Relaxed structures: BaIr

One point defect at a time was put into BaIr: Ba vacancy; Ir vacancy. The perfect cell has 28 atoms. Its lattice was held, and the atoms relaxed.

BaIr (R-3m), spin-polarized, relaxed in r2SCAN:
{"group": "R-3m", "cell": {"a": 4.393, "c": 26.349}, "sites": [["Ba", "6c", 0, 0, 0.0804], ["Ir", "6c", 0, 0, 0.3333]]}

A neutral Ba vacancy in BaIr (R-3m), 28-atom cell, spin-polarized, relaxed in r2SCAN:
{"group": "R3", "cell": {"a": 11.622, "c": 26.349}, "sites": [["Ba", "3a", 0, 0, 0.0824], ["Ba", "9b", 0.0475, 0.8091, 0.7463], ["Ba", "9b", 0.0539, 0.8078, 0.5861], ["Ba", "9b", 0.1406, 0.4198, 0.9192], ["Ba", "9b", 0.1447, 0.4295, 0.0798], ["Ir", "3a", 0, 0, 0.3309], ["Ir", "3a", 0, 0, 0.6653], ["Ir", "9b", 0.0467, 0.808, 0.3321], ["Ir", "9b", 0.047, 0.8105, 0.0021], ["Ir", "9b", 0.1411, 0.428, 0.3325], ["Ir", "9b", 0.1439, 0.4302, 0.6689]]}

A neutral Ba vacancy in BaIr (R-3m), 28-atom cell, spin-polarized, relaxed in PBEsol:
{"group": "R3", "cell": {"a": 11.543, "c": 25.878}, "sites": [["Ba", "3a", 0, 0, 0.9194], ["Ba", "9b", 0.0492, 0.2375, 0.588], ["Ba", "9b", 0.0533, 0.246, 0.7464], ["Ba", "9b", 0.1413, 0.7195, 0.0793], ["Ba", "9b", 0.1421, 0.7148, 0.9213], ["Ir", "3a", 0, 0, 0.3336], ["Ir", "3a", 0, 0, 0.6687], ["Ir", "9b", 0.0466, 0.2382, 0.3335], ["Ir", "9b", 0.047, 0.2358, 0.9983], ["Ir", "9b", 0.1418, 0.7134, 0.3342], ["Ir", "9b", 0.1445, 0.7135, 0.6652]]}

A neutral Ir vacancy in BaIr (R-3m), 28-atom cell, spin-polarized, relaxed in r2SCAN:
{"group": "R3", "cell": {"a": 11.622, "c": 26.349}, "sites": [["Ba", "3a", 0, 0, 0.0828], ["Ba", "3a", 0, 0, 0.9165], ["Ba", "9b", 0.0453, 0.8177, 0.7427], ["Ba", "9b", 0.0458, 0.8182, 0.5907], ["Ba", "9b", 0.1427, 0.4275, 0.9175], ["Ba", "9b", 0.1439, 0.4301, 0.0829], ["Ir", "3a", 0, 0, 0.3329], ["Ir", "9b", 0.0361, 0.8046, 0.3333], ["Ir", "9b", 0.0454, 0.8099, 0], ["Ir", "9b", 0.1211, 0.3987, 0.3332], ["Ir", "9b", 0.1478, 0.4346, 0.6668]]}

A neutral Ir vacancy in BaIr (R-3m), 28-atom cell, spin-polarized, relaxed in PBEsol:
{"group": "R3", "cell": {"a": 11.543, "c": 25.878}, "sites": [["Ba", "3a", 0, 0, 0.0822], ["Ba", "3a", 0, 0, 0.9183], ["Ba", "9b", 0.0466, 0.2377, 0.5848], ["Ba", "9b", 0.0471, 0.2382, 0.7484], ["Ba", "9b", 0.1496, 0.7117, 0.9246], ["Ba", "9b", 0.1499, 0.7121, 0.0754], ["Ir", "3a", 0, 0, 0.6667], ["Ir", "9b", 0.051, 0.2345, 0], ["Ir", "9b", 0.0554, 0.2648, 0.3333], ["Ir", "9b", 0.1374, 0.7035, 0.3333], ["Ir", "9b", 0.1459, 0.7162, 0.6668]]}
